Relaxed structures: Sc4InAlN6

In Sc4InAlN6, one Al atom in 4 was replaced by Ga, Cd or Pb. All runs used one cell of 48 atoms, in which the atoms and the lattice relaxed.

Ga substituting for Al in Sc4InAlN6 (P2/m), 1 in 4, relaxed in r2SCAN:
{"group": "C2/m", "cell": {"a": 10.998, "b": 12.692, "c": 9.418, "beta": 125.55}, "sites": [["Al", "2b", 0, 0.5, 0], ["Al", "4g", 0, 0.2514, 0], ["Ga", "2a", 0, 0, 0], ["In", "8j", 0.2495, 0.3747, 0], ["N", "4f", 0.25, 0.25, 0.5], ["N", "4h", 0, 0.1251, 0.5], ["N", "4h", 0, 0.3751, 0.5], ["N", "4i", 0.0751, 0.5, 0.8347], ["N", "4i", 0.0772, 0, 0.8317], ["N", "4i", 0.2499, 0, 0.4989], ["N", "8j", 0.0745, 0.2499, 0.835], ["N", "8j", 0.1553, 0.3753, 0.1585], ["N", "8j", 0.1586, 0.1278, 0.1609], ["Sc", "4i", 0.1691, 0.5, 0.6698], ["Sc", "4i", 0.1696, 0, 0.6698], ["Sc", "8j", 0.0823, 0.375, 0.3293], ["Sc", "8j", 0.0824, 0.1252, 0.3292], ["Sc", "8j", 0.1692, 0.2498, 0.6696]]}

Ga substituting for Al in Sc4InAlN6 (P2/m), 1 in 4, relaxed in PBEsol:
{"group": "C2/m", "cell": {"a": 10.952, "b": 12.638, "c": 9.367, "beta": 125.6}, "sites": [["Al", "2b", 0, 0.5, 0], ["Al", "4g", 0, 0.2513, 0], ["Ga", "2a", 0, 0, 0], ["In", "8j", 0.2495, 0.3747, 0.0001], ["N", "4f", 0.25, 0.25, 0.5], ["N", "4h", 0, 0.1251, 0.5], ["N", "4h", 0, 0.3751, 0.5], ["N", "4i", 0.0744, 0.5, 0.8334], ["N", "4i", 0.0765, 0, 0.8304], ["N", "4i", 0.2499, 0, 0.4988], ["N", "8j", 0.0739, 0.2499, 0.8337], ["N", "8j", 0.1555, 0.3753, 0.1594], ["N", "8j", 0.1588, 0.1279, 0.1617], ["Sc", "4i", 0.1692, 0.5, 0.6703], ["Sc", "4i", 0.1697, 0, 0.6702], ["Sc", "8j", 0.0826, 0.375, 0.3302], ["Sc", "8j", 0.0827, 0.1252, 0.3301], ["Sc", "8j", 0.1691, 0.2497, 0.6699]]}

Cd substituting for Al in Sc4InAlN6 (P2/m), 1 in 4, relaxed in r2SCAN:
{"group": "C2/m", "cell": {"a": 11.054, "b": 12.763, "c": 9.469, "beta": 125.67}, "sites": [["Al", "2b", 0, 0.5, 0], ["Al", "4g", 0, 0.2539, 0], ["Cd", "2a", 0, 0, 0], ["In", "8j", 0.2487, 0.3744, 0.9993], ["N", "4f", 0.25, 0.25, 0.5], ["N", "4h", 0, 0.125, 0.5], ["N", "4h", 0, 0.3747, 0.5], ["N", "4i", 0.2358, 0.5, 0.8181], ["N", "4i", 0.2423, 0.5, 0.1661], ["N", "4i", 0.2459, 0, 0.4967], ["N", "8j", 0.0021, 0.1361, 0.1699], ["N", "8j", 0.0048, 0.3766, 0.1578], ["N", "8j", 0.2381, 0.2496, 0.1642], ["Sc", "4i", 0.0011, 0, 0.6698], ["Sc", "4i", 0.0014, 0.5, 0.3314], ["Sc", "8j", 0.0003, 0.2512, 0.3319], ["Sc", "8j", 0.2461, 0.1252, 0.3283], ["Sc", "8j", 0.2478, 0.3749, 0.3298]]}

Cd substituting for Al in Sc4InAlN6 (P2/m), 1 in 4, relaxed in PBEsol:
{"group": "C2/m", "cell": {"a": 11.005, "b": 12.707, "c": 9.414, "beta": 125.73}, "sites": [["Al", "2b", 0, 0.5, 0], ["Al", "4g", 0, 0.2535, 0], ["Cd", "2a", 0, 0, 0], ["In", "8j", 0.2485, 0.3744, 0.9992], ["N", "4f", 0.25, 0.25, 0.5], ["N", "4h", 0, 0.1251, 0.5], ["N", "4h", 0, 0.3748, 0.5], ["N", "4i", 0.2354, 0.5, 0.8169], ["N", "4i", 0.2427, 0.5, 0.1672], ["N", "4i", 0.2457, 0, 0.4965], ["N", "8j", 0.0027, 0.136, 0.1704], ["N", "8j", 0.0055, 0.3766, 0.159], ["N", "8j", 0.2388, 0.2496, 0.1655], ["Sc", "4i", 0.0015, 0, 0.6707], ["Sc", "4i", 0.0016, 0.5, 0.3313], ["Sc", "8j", 0.0001, 0.2514, 0.3319], ["Sc", "8j", 0.2463, 0.1251, 0.3287], ["Sc", "8j", 0.2485, 0.3749, 0.3307]]}

Pb substituting for Al in Sc4InAlN6 (P2/m), 1 in 4, relaxed in r2SCAN:
{"group": "C2/m", "cell": {"a": 11.051, "b": 12.755, "c": 9.497, "beta": 125.45}, "sites": [["Al", "2b", 0, 0.5, 0], ["Al", "4g", 0, 0.2578, 0], ["In", "8j", 0.2469, 0.3735, 0], ["N", "4f", 0.25, 0.25, 0.5], ["N", "4h", 0, 0.126, 0.5], ["N", "4h", 0, 0.3754, 0.5], ["N", "4i", 0.0765, 0.5, 0.8353], ["N", "4i", 0.0797, 0, 0.8221], ["N", "4i", 0.2493, 0.5, 0.5002], ["N", "8j", 0.074, 0.2493, 0.8366], ["N", "8j", 0.1534, 0.376, 0.1572], ["N", "8j", 0.1663, 0.1328, 0.1692], ["Pb", "2a", 0, 0, 0], ["Sc", "4i", 0.1641, 0.5, 0.6634], ["Sc", "4i", 0.1709, 0, 0.6689], ["Sc", "8j", 0.0819, 0.3751, 0.3291], ["Sc", "8j", 0.0848, 0.1269, 0.3353], ["Sc", "8j", 0.1674, 0.2493, 0.6676]]}

Pb substituting for Al in Sc4InAlN6 (P2/m), 1 in 4, relaxed in PBEsol:
{"group": "C2/m", "cell": {"a": 11.001, "b": 12.692, "c": 9.444, "beta": 125.52}, "sites": [["Al", "2b", 0, 0.5, 0], ["Al", "4g", 0, 0.2565, 0], ["In", "8j", 0.2465, 0.3734, 0.0001], ["N", "4f", 0.25, 0.25, 0.5], ["N", "4h", 0, 0.1258, 0.5], ["N", "4h", 0, 0.3755, 0.5], ["N", "4i", 0.0759, 0.5, 0.8339], ["N", "4i", 0.0793, 0, 0.8222], ["N", "4i", 0.2495, 0.5, 0.5006], ["N", "8j", 0.0734, 0.2491, 0.8348], ["N", "8j", 0.1538, 0.376, 0.1584], ["N", "8j", 0.1652, 0.1331, 0.1685], ["Pb", "2a", 0, 0, 0], ["Sc", "4i", 0.164, 0.5, 0.6638], ["Sc", "4i", 0.171, 0, 0.669], ["Sc", "8j", 0.0823, 0.375, 0.33], ["Sc", "8j", 0.0851, 0.1269, 0.3361], ["Sc", "8j", 0.1673, 0.2492, 0.6679]]}
